Relaxed structures: RuNiCuAl3

In RuNiCuAl3, every Ru atom was replaced by Co, Rh or Pt. Each began in the structure of RuNiCuAl3, and the atoms and the lattice relaxed within its symmetry.

RuNiCuAl3 (Amm2), relaxed in r2SCAN (our DFT code):
{"group": "Amm2", "cell": {"a": 3.94, "b": 3.969, "c": 9.999}, "sites": [["Al", "2a", 0, 0, 0.6629], ["Al", "2b", 0.5, 0, 0.1641], ["Al", "2b", 0.5, 0, 0.8549], ["Cu", "2b", 0.5, 0, 0.4953], ["Ni", "2a", 0, 0, 0.3104], ["Ru", "2a", 0, 0, 0.0123]]}

RuNiCuAl3 (Amm2), relaxed in PBEsol (our DFT code):
{"group": "Amm2", "cell": {"a": 3.929, "b": 3.959, "c": 10.013}, "sites": [["Al", "2a", 0, 0, 0.6624], ["Al", "2b", 0.5, 0, 0.1642], ["Al", "2b", 0.5, 0, 0.855], ["Cu", "2b", 0.5, 0, 0.4949], ["Ni", "2a", 0, 0, 0.3113], ["Ru", "2a", 0, 0, 0.0123]]}

RuNiCuAl3 (Amm2), relaxed in SG4 (VASP):
{"group": "Amm2", "cell": {"a": 3.934, "b": 3.965, "c": 10.007}, "sites": [["Al", "2a", 0, 0, 0.6625], ["Al", "2b", 0.5, 0, 0.1641], ["Al", "2b", 0.5, 0, 0.8546], ["Cu", "2b", 0.5, 0, 0.4948], ["Ni", "2a", 0, 0, 0.3118], ["Ru", "2a", 0, 0, 0.0122]]}

RuNiCuAl3 (Amm2), relaxed in r2SCAN+rVV10 (our DFT code):
{"group": "Amm2", "cell": {"a": 3.932, "b": 3.96, "c": 9.969}, "sites": [["Al", "2a", 0, 0, 0.663], ["Al", "2b", 0.5, 0, 0.1642], ["Al", "2b", 0.5, 0, 0.8547], ["Cu", "2b", 0.5, 0, 0.4953], ["Ni", "2a", 0, 0, 0.3109], ["Ru", "2a", 0, 0, 0.0119]]}

RuNiCuAl3 (Amm2), relaxed in HSE06 (our DFT code):
{"group": "Amm2", "cell": {"a": 3.941, "b": 3.972, "c": 10.049}, "sites": [["Al", "2a", 0, 0, 0.6623], ["Al", "2b", 0.5, 0, 0.1645], ["Al", "2b", 0.5, 0, 0.8568], ["Cu", "2b", 0.5, 0, 0.4949], ["Ni", "2a", 0, 0, 0.3073], ["Ru", "2a", 0, 0, 0.0143]]}

RuNiCuAl3 (Amm2), relaxed in HSEsol (our DFT code):
{"group": "Amm2", "cell": {"a": 3.917, "b": 3.944, "c": 9.954}, "sites": [["Al", "2a", 0, 0, 0.6625], ["Al", "2b", 0.5, 0, 0.1644], ["Al", "2b", 0.5, 0, 0.8568], ["Cu", "2b", 0.5, 0, 0.4949], ["Ni", "2a", 0, 0, 0.3079], ["Ru", "2a", 0, 0, 0.0136]]}

CoNiCuAl3 (Amm2), relaxed in r2SCAN (our DFT code):
{"group": "Amm2", "cell": {"a": 3.882, "b": 3.961, "c": 9.602}, "sites": [["Al", "2a", 0, 0, 0.6569], ["Al", "2b", 0.5, 0, 0.1608], ["Al", "2b", 0.5, 0, 0.858], ["Co", "2a", 0, 0, 0.0144], ["Cu", "2b", 0.5, 0, 0.4945], ["Ni", "2a", 0, 0, 0.3156]]}

CoNiCuAl3 (Amm2), relaxed in PBEsol (our DFT code):
{"group": "Amm2", "cell": {"a": 3.867, "b": 3.954, "c": 9.645}, "sites": [["Al", "2a", 0, 0, 0.6563], ["Al", "2b", 0.5, 0, 0.1608], ["Al", "2b", 0.5, 0, 0.8581], ["Co", "2a", 0, 0, 0.0145], ["Cu", "2b", 0.5, 0, 0.4941], ["Ni", "2a", 0, 0, 0.3162]]}

CoNiCuAl3 (Amm2), relaxed in SG4 (VASP):
{"group": "Amm2", "cell": {"a": 3.873, "b": 3.96, "c": 9.642}, "sites": [["Al", "2a", 0, 0, 0.6564], ["Al", "2b", 0.5, 0, 0.1609], ["Al", "2b", 0.5, 0, 0.8578], ["Co", "2a", 0, 0, 0.0142], ["Cu", "2b", 0.5, 0, 0.4941], ["Ni", "2a", 0, 0, 0.3166]]}

CoNiCuAl3 (Amm2), relaxed in r2SCAN+rVV10 (our DFT code):
{"group": "Amm2", "cell": {"a": 3.875, "b": 3.952, "c": 9.574}, "sites": [["Al", "2a", 0, 0, 0.6569], ["Al", "2b", 0.5, 0, 0.1608], ["Al", "2b", 0.5, 0, 0.8578], ["Co", "2a", 0, 0, 0.0139], ["Cu", "2b", 0.5, 0, 0.4945], ["Ni", "2a", 0, 0, 0.316]]}

CoNiCuAl3 (Amm2), relaxed in HSE06 (our DFT code):
{"group": "Amm2", "cell": {"a": 3.873, "b": 3.96, "c": 9.698}, "sites": [["Al", "2a", 0, 0, 0.6557], ["Al", "2b", 0.5, 0, 0.1604], ["Al", "2b", 0.5, 0, 0.8601], ["Co", "2a", 0, 0, 0.0186], ["Cu", "2b", 0.5, 0, 0.4935], ["Ni", "2a", 0, 0, 0.3117]]}

CoNiCuAl3 (Amm2), relaxed in HSEsol (our DFT code):
{"group": "Amm2", "cell": {"a": 3.848, "b": 3.936, "c": 9.585}, "sites": [["Al", "2a", 0, 0, 0.6553], ["Al", "2b", 0.5, 0, 0.1605], ["Al", "2b", 0.5, 0, 0.8603], ["Co", "2a", 0, 0, 0.018], ["Cu", "2b", 0.5, 0, 0.4934], ["Ni", "2a", 0, 0, 0.3125]]}

RhNiCuAl3 (Amm2), relaxed in r2SCAN (our DFT code):
{"group": "Amm2", "cell": {"a": 3.978, "b": 4.018, "c": 9.801}, "sites": [["Al", "2a", 0, 0, 0.6615], ["Al", "2b", 0.5, 0, 0.1659], ["Al", "2b", 0.5, 0, 0.8541], ["Cu", "2b", 0.5, 0, 0.4927], ["Ni", "2a", 0, 0, 0.3117], ["Rh", "2a", 0, 0, 0.014]]}

RhNiCuAl3 (Amm2), relaxed in PBEsol (our DFT code):
{"group": "Amm2", "cell": {"a": 3.966, "b": 4.009, "c": 9.815}, "sites": [["Al", "2a", 0, 0, 0.6609], ["Al", "2b", 0.5, 0, 0.166], ["Al", "2b", 0.5, 0, 0.8544], ["Cu", "2b", 0.5, 0, 0.4924], ["Ni", "2a", 0, 0, 0.3123], ["Rh", "2a", 0, 0, 0.014]]}

RhNiCuAl3 (Amm2), relaxed in SG4 (VASP):
{"group": "Amm2", "cell": {"a": 3.972, "b": 4.015, "c": 9.803}, "sites": [["Al", "2a", 0, 0, 0.661], ["Al", "2b", 0.5, 0, 0.1659], ["Al", "2b", 0.5, 0, 0.8541], ["Cu", "2b", 0.5, 0, 0.4924], ["Ni", "2a", 0, 0, 0.3127], ["Rh", "2a", 0, 0, 0.0138]]}

RhNiCuAl3 (Amm2), relaxed in r2SCAN+rVV10 (our DFT code):
{"group": "Amm2", "cell": {"a": 3.969, "b": 4.008, "c": 9.772}, "sites": [["Al", "2a", 0, 0, 0.6616], ["Al", "2b", 0.5, 0, 0.166], ["Al", "2b", 0.5, 0, 0.8539], ["Cu", "2b", 0.5, 0, 0.4928], ["Ni", "2a", 0, 0, 0.3121], ["Rh", "2a", 0, 0, 0.0136]]}

RhNiCuAl3 (Amm2), relaxed in HSE06 (our DFT code):
{"group": "Amm2", "cell": {"a": 3.986, "b": 4.022, "c": 9.843}, "sites": [["Al", "2a", 0, 0, 0.6612], ["Al", "2b", 0.5, 0, 0.166], ["Al", "2b", 0.5, 0, 0.8558], ["Cu", "2b", 0.5, 0, 0.4922], ["Ni", "2a", 0, 0, 0.3085], ["Rh", "2a", 0, 0, 0.0162]]}

RhNiCuAl3 (Amm2), relaxed in HSEsol (our DFT code):
{"group": "Amm2", "cell": {"a": 3.962, "b": 3.998, "c": 9.732}, "sites": [["Al", "2a", 0, 0, 0.6612], ["Al", "2b", 0.5, 0, 0.1661], ["Al", "2b", 0.5, 0, 0.8559], ["Cu", "2b", 0.5, 0, 0.4922], ["Ni", "2a", 0, 0, 0.3091], ["Rh", "2a", 0, 0, 0.0154]]}

PtNiCuAl3 (Amm2), relaxed in r2SCAN (our DFT code):
{"group": "Amm2", "cell": {"a": 3.891, "b": 3.923, "c": 10.49}, "sites": [["Al", "2a", 0, 0, 0.663], ["Al", "2b", 0.5, 0, 0.1693], ["Al", "2b", 0.5, 0, 0.8479], ["Cu", "2b", 0.5, 0, 0.4942], ["Ni", "2a", 0, 0, 0.3166], ["Pt", "2a", 0, 0, 0.0089]]}

PtNiCuAl3 (Amm2), relaxed in PBEsol (our DFT code):
{"group": "Amm2", "cell": {"a": 3.827, "b": 3.871, "c": 10.745}, "sites": [["Al", "2a", 0, 0, 0.663], ["Al", "2b", 0.5, 0, 0.169], ["Al", "2b", 0.5, 0, 0.847], ["Cu", "2b", 0.5, 0, 0.4959], ["Ni", "2a", 0, 0, 0.3185], ["Pt", "2a", 0, 0, 0.0066]]}

PtNiCuAl3 (Amm2), relaxed in SG4 (VASP):
{"group": "Amm2", "cell": {"a": 3.829, "b": 3.873, "c": 10.742}, "sites": [["Al", "2a", 0, 0, 0.6629], ["Al", "2b", 0.5, 0, 0.1688], ["Al", "2b", 0.5, 0, 0.8467], ["Cu", "2b", 0.5, 0, 0.4956], ["Ni", "2a", 0, 0, 0.3192], ["Pt", "2a", 0, 0, 0.0067]]}

PtNiCuAl3 (Amm2), relaxed in r2SCAN+rVV10 (our DFT code):
{"group": "Amm2", "cell": {"a": 3.868, "b": 3.901, "c": 10.529}, "sites": [["Al", "2a", 0, 0, 0.6632], ["Al", "2b", 0.5, 0, 0.1692], ["Al", "2b", 0.5, 0, 0.8475], ["Cu", "2b", 0.5, 0, 0.4946], ["Ni", "2a", 0, 0, 0.3173], ["Pt", "2a", 0, 0, 0.0082]]}

PtNiCuAl3 (Amm2), relaxed in HSE06 (our DFT code):
{"group": "Amm2", "cell": {"a": 3.996, "b": 4.041, "c": 10.017}, "sites": [["Al", "2a", 0, 0, 0.6628], ["Al", "2b", 0.5, 0, 0.1705], ["Al", "2b", 0.5, 0, 0.8512], ["Cu", "2b", 0.5, 0, 0.4902], ["Ni", "2a", 0, 0, 0.3128], ["Pt", "2a", 0, 0, 0.0125]]}
